Computed properties of AgAlGeO4 (C2)

AgAlGeO4 was derived from AgAlGeO4 (I-4) by rearranging the Al and Ge atoms into a pattern of space group C2.

HSE06: hybrid DFT (VASP), gave the structure
r2SCAN: meta-GGA DFT (VASP), relaxed for itself
MACE-MPA-0: machine-learned potential, relaxed for itself

Computing times, on virtual CPUs of a shared Intel Xeon server
Method | k-points | One run
HSE06 (VASP) | 3×3×3 | 22 min on 16 CPUs
r2SCAN (VASP) | 4×4×4 | 3.1 min on 6 CPUs
SCAN (VASP) | 4×4×4 | 10 min on 2 CPUs
HLE17 (VASP) | 4×4×4 | 10 min on 2 CPUs
HSE12s (VASP) | 2×2×2 | 2.4 min on 16 CPUs
MACE-MPA-0 | n/a | under 1 s on 1 CPU
One run is the wall time to compute the 21-atom cell from scratch, at fixed geometry with those k-points, plus any analysis of its bands, orbitals and charges, which differs between methods. Semilocal runs correct the energies, forces and stresses of HSE06 (VASP) for a coarse k-mesh, and a single run's time leaves them out.

The HSE06 k-mesh is coarse, which can put its gap about 0.05 eV off.

data_AgAlGeO4
_symmetry_space_group_name_H-M 'C2'
_symmetry_Int_Tables_number 5
_cell_length_a 7.167
_cell_length_b 23.555
_cell_length_c 5.078
_cell_angle_alpha 90
_cell_angle_beta 134.71
_cell_angle_gamma 90
loop_
_atom_site_label
_atom_site_fract_x
_atom_site_fract_y
_atom_site_fract_z
O1 0.2495 0.8756 0.1118
O2 0.2581 0.207 0.1226
O3 0.2538 0.5413 0.1161
O4 0.1329 0.4609 0.3881
O5 0.3607 0.2913 0.6104
O6 0.1361 0.1249 0.3874
Al1 0 0.8342 0
Al2 0 0.1672 0
Ge1 0 0.4994 0
Al3 0 0.4144 0.5
Ge2 0 0.751 0.5
Ge3 0 0.0846 0.5
Ag1 0 0.9842 0
Ag2 0 0.3394 0
Ag3 0 0.6737 0

Ge has 4 O at 1.72 to 1.77 Å.

Property | HSE06 | r2SCAN | MACE-MPA-0
Band gap (eV) | 2.96 | 1.57 | n/a
Formation energy (eV/atom) | −1.910 | −1.980 | −1.929
Volume per atom (Å³) | 14.51 | 14.31 | 15.04
Bulk modulus (GPa) | n/a | n/a | 61
Harmonic-mean electron mass (m_e) | n/a | 0.409 | n/a

In HSE06 the gap is indirect; the conduction edge is mainly Ag s and O s.

At 0 K, MACE-MPA-0 finds no imaginary vibration at the zone centre. In HSE06 another ordering, of space group I-4, lies 21 meV/atom lower.